Relaxed structures: MgGeN2

In MgGeN2, every Ge atom was replaced by Si or Sn. Each began in the structure of MgGeN2, and the atoms and the lattice relaxed within its symmetry.

MgGeN2 (P3m1), relaxed in rev-vdW-DF2 (VASP):
{"group": "P3m1", "cell": {"a": 3.229, "c": 5.382}, "sites": [["Ge", "1b", "1/3", "2/3", 0.525], ["Mg", "1a", 0, 0, 0.9861], ["N", "1a", 0, 0, 0.3852], ["N", "1b", "1/3", "2/3", 0.8537]]}

MgGeN2 (P3m1), relaxed in r2SCAN+D3(BJ) (GPAW):
{"group": "P3m1", "cell": {"a": 3.196, "c": 5.346}, "sites": [["Ge", "1b", "1/3", "2/3", 0.5241], ["Mg", "1a", 0, 0, 0.9861], ["N", "1a", 0, 0, 0.3864], ["N", "1b", "1/3", "2/3", 0.8535]]}

MgSiN2 (P3m1), relaxed in r2SCAN+D3(BJ) (GPAW):
{"group": "P3m1", "cell": {"a": 3.076, "c": 5.239}, "sites": [["Mg", "1a", 0, 0, 0.9881], ["N", "1a", 0, 0, 0.3987], ["N", "1b", "1/3", "2/3", 0.8376], ["Si", "1b", "1/3", "2/3", 0.5257]]}

MgSnN2 (P3m1), relaxed in rev-vdW-DF2 (VASP):
{"group": "P3m1", "cell": {"a": 3.438, "c": 5.57}, "sites": [["Mg", "1a", 0, 0, 0.9846], ["N", "1a", 0, 0, 0.3694], ["N", "1b", "1/3", "2/3", 0.8783], ["Sn", "1b", "1/3", "2/3", 0.5178]]}
